Relaxed structures: Bi3SbTe6

Sheets with different numbers of (001) layers were taken from layered Bi3SbTe6, stacked as in the bulk. Indices refer to the conventional cell of the ordered crystal (Pm). On the hexagonal axes of the simpler crystal in which Sb and Bi aren't told apart, (001) is of the type {0001}. Each sheet stands free in vacuum, and its atoms and in-plane lattice relaxed.

A sheet of Bi3SbTe6 (Pm), 2 layers, relaxed in PBE+D3(BJ) (Quantum ESPRESSO):
20
Lattice="7.51 0 0 0 4.3319 0 0 0 30.6035" pbc="T T F"
Te 2.577 0 6.481
Te 6.2 2.166 6.513
Sb 5 0 8.193
Bi 1.267 2.166 8.215
Te 7.488 0 10.213
Te 3.788 2.166 10.183
Bi 2.511 0 12.2
Bi 6.264 2.166 12.279
Te 4.996 0 14.027
Te 1.271 2.166 13.981
Te 0.057 0 16.573
Te 3.71 2.166 16.603
Sb 2.492 0 18.292
Bi 6.269 2.166 18.325
Te 4.979 0 20.307
Te 1.29 2.166 20.278
Bi 0.002 0 22.306
Bi 3.758 2.166 22.384
Te 2.487 0 24.107
Te 6.28 2.166 24.082
